Crystal record: In3B2As2Sb3 (R3m)

In3B2As2Sb3 was derived from In3Al2As2Sb3 (R3m; itself made from InSb by substitution) by replacing Al by B.

PBE: plane-wave DFT (VASP), gave the structure

Computing times, on virtual CPUs of a shared server
Method | k-points | One run
PBE (VASP) | 6×6×6 | 2 min on 4 CPUs
One run is the wall time to compute the 10-atom cell from scratch, at fixed geometry with those k-points, plus any analysis of its bands, orbitals and charges, which differs between methods.

A machine-learned potential finds that this structure, once disturbed, distorts and gains at least 266 meV per atom.

The crystal is trigonal (R3m). Its primitive cell in JSON:
{"lattice_angstrom": [[4.1791, 0.0, 0.0], [-2.0896, -3.6192, 0.0], [0.0, 2.4128, -17.7263]], "species": ["B", "B", "As", "As", "In", "In", "In", "Sb", "Sb", "Sb"], "fractional": [[0.0076, 0.0153, 0.0229], [0.3899, 0.7797, 0.1696], [0.0463, 0.0927, 0.139], [0.6643, 0.3287, 0.993], [0.7914, 0.5828, 0.3741], [0.2028, 0.4057, 0.6085], [0.6147, 0.2294, 0.8441], [0.433, 0.866, 0.299], [0.8443, 0.6887, 0.533], [0.2556, 0.5111, 0.7667]]}

Property | PBE
Formation energy (eV/atom) | 0.434
Volume per atom (Å³) | 26.81

It has no band gap in PBE. The machine-learned potential PET-OMAD-S has no result, as its cell changes shape by over a third as it relaxes.

In PBE it is unstable against its elements.